Relaxed structures: PdNi

Films of PdNi with (10-10) faces were cut to different thicknesses. Each has the bulk's composition, and bare surfaces. The in-plane lattice was held at the bulk's, and all atoms relaxed.

The (10-10) surface of PdNi (P-3m1), 4.6 Å film, spin-polarized, relaxed in PBEsol (VASP):
8
Lattice="2.6457 0 0 0 8.4012 0 0 0 16.0556" pbc="T T F"
Pd 1.323 0.988 6.452
Ni 0 3.066 6.946
Ni 1.323 5.026 7.145
Pd 0 7.171 7.225
Pd 0 1.23 8.83
Ni 1.323 3.375 8.911
Ni 0 5.335 9.11
Pd 1.323 7.413 9.603

The (10-10) surface of PdNi (P-3m1), 6.9 Å film, spin-polarized, relaxed in PBEsol (VASP):
12
Lattice="2.6457 0 0 0 8.4012 0 0 0 18.3473" pbc="T T F"
Pd 1.323 1.27 6.477
Ni 1.323 5.198 6.952
Pd 0 7.343 7.102
Ni 0 3.259 7.362
Pd 0 1.144 8.845
Ni 0 5.164 8.908
Ni 1.323 3.237 9.44
Pd 1.323 7.257 9.503
Ni 1.323 5.142 10.985
Pd 1.323 1.058 11.245
Ni 0 3.203 11.395
Pd 0 7.131 11.87

The (10-10) surface of PdNi (P-3m1), 9.2 Å film, spin-polarized, relaxed in PBEsol (VASP):
16
Lattice="2.6457 0 0 0 8.4012 0 0 0 20.639" pbc="T T F"
Pd 1.323 1.422 6.464
Pd 0 7.483 7.04
Ni 1.323 5.346 7.108
Ni 0 3.375 7.435
Pd 0 1.189 8.815
Ni 0 5.146 9.065
Pd 1.323 7.276 9.444
Ni 1.323 3.23 9.544
Ni 1.323 5.171 11.095
Pd 1.323 1.125 11.195
Ni 0 3.255 11.574
Pd 0 7.212 11.824
Ni 0 5.026 13.204
Ni 1.323 3.055 13.531
Pd 0 0.918 13.599
Pd 1.323 6.979 14.175
